Relaxed structures: HfTi3O8

One point defect at a time was put into HfTi3O8: O vacancy (site 1 of 3); O vacancy (site 3 of 3). The perfect cell has 24 atoms. Its lattice was held, and the atoms relaxed.

A neutral O vacancy (site 1 of 3) in HfTi3O8 (Cmmm), 24-atom cell, spin-polarized, relaxed in PBEsol (VASP):
{"group": "Imm2", "cell": {"a": 6.551, "b": 12.052, "c": 6.592}, "sites": [["Hf", "2a", 0, 0, 0.0007], ["Hf", "2b", 0, 0.5, 0.0693], ["O", "2a", 0, 0, 0.3047], ["O", "2a", 0, 0, 0.6926], ["O", "2b", 0, 0.5, 0.3664], ["O", "4d", 0, 0.2426, 0.2928], ["O", "4d", 0, 0.2454, 0.6934], ["O", "8e", 0.1956, 0.3764, 0.9932], ["O", "8e", 0.2033, 0.1313, 0.0003], ["Ti", "4d", 0, 0.1189, 0.4975], ["Ti", "4d", 0, 0.251, 0.9857], ["Ti", "4d", 0, 0.3492, 0.483]]}

A neutral O vacancy (site 3 of 3) in HfTi3O8 (Cmmm), 24-atom cell, spin-polarized, relaxed in PBEsol (VASP):
{"group": "Imm2", "cell": {"a": 6.551, "b": 12.052, "c": 6.592}, "sites": [["Hf", "4d", 0, 0.2508, 0.9851], ["O", "2a", 0, 0, 0.2997], ["O", "2a", 0, 0, 0.7032], ["O", "2b", 0, 0.5, 0.3464], ["O", "4d", 0, 0.2373, 0.2967], ["O", "4d", 0, 0.248, 0.6821], ["O", "8e", 0.195, 0.385, 0.0025], ["O", "8e", 0.207, 0.1206, 0.0009], ["Ti", "2a", 0, 0, 0.0041], ["Ti", "2b", 0, 0.5, 0.0668], ["Ti", "4d", 0, 0.1148, 0.5016], ["Ti", "4d", 0, 0.354, 0.4703]]}
